Relaxed structures: V5CN4

Hydrostatic pressure was applied to V5CN4. The atoms and the lattice relaxed at each pressure.

V5CN4 (R-3m), at 3 GPa, relaxed in r2SCAN:
{"group": "R-3m", "cell": {"a": 2.898, "c": 35.5}, "sites": [["C", "3b", 0, 0, 0.5], ["N", "6c", 0, 0, 0.0991], ["N", "6c", 0, 0, 0.3004], ["V", "3a", 0, 0, 0], ["V", "6c", 0, 0, 0.1984], ["V", "6c", 0, 0, 0.3989]]}

V5CN4 (R-3m), at 3 GPa, relaxed in PBEsol:
{"group": "R-3m", "cell": {"a": 2.878, "c": 35.283}, "sites": [["C", "3b", 0, 0, 0.5], ["N", "6c", 0, 0, 0.0992], ["N", "6c", 0, 0, 0.3004], ["V", "3a", 0, 0, 0], ["V", "6c", 0, 0, 0.1989], ["V", "6c", 0, 0, 0.3991]]}

V5CN4 (R-3m), at 6 GPa, relaxed in r2SCAN:
{"group": "R-3m", "cell": {"a": 2.89, "c": 35.399}, "sites": [["C", "3b", 0, 0, 0.5], ["N", "6c", 0, 0, 0.0992], ["N", "6c", 0, 0, 0.3004], ["V", "3a", 0, 0, 0], ["V", "6c", 0, 0, 0.1985], ["V", "6c", 0, 0, 0.3989]]}

V5CN4 (R-3m), at 6 GPa, relaxed in PBEsol:
{"group": "R-3m", "cell": {"a": 2.87, "c": 35.186}, "sites": [["C", "3b", 0, 0, 0.5], ["N", "6c", 0, 0, 0.0993], ["N", "6c", 0, 0, 0.3004], ["V", "3a", 0, 0, 0], ["V", "6c", 0, 0, 0.199], ["V", "6c", 0, 0, 0.3991]]}

V5CN4 (R-3m), at 9 GPa, relaxed in r2SCAN:
{"group": "R-3m", "cell": {"a": 2.882, "c": 35.302}, "sites": [["C", "3b", 0, 0, 0.5], ["N", "6c", 0, 0, 0.0992], ["N", "6c", 0, 0, 0.3004], ["V", "3a", 0, 0, 0], ["V", "6c", 0, 0, 0.1985], ["V", "6c", 0, 0, 0.3989]]}

V5CN4 (R-3m), at 9 GPa, relaxed in PBEsol:
{"group": "R-3m", "cell": {"a": 2.862, "c": 35.092}, "sites": [["C", "3b", 0, 0, 0.5], ["N", "6c", 0, 0, 0.0993], ["N", "6c", 0, 0, 0.3004], ["V", "3a", 0, 0, 0], ["V", "6c", 0, 0, 0.1991], ["V", "6c", 0, 0, 0.3991]]}
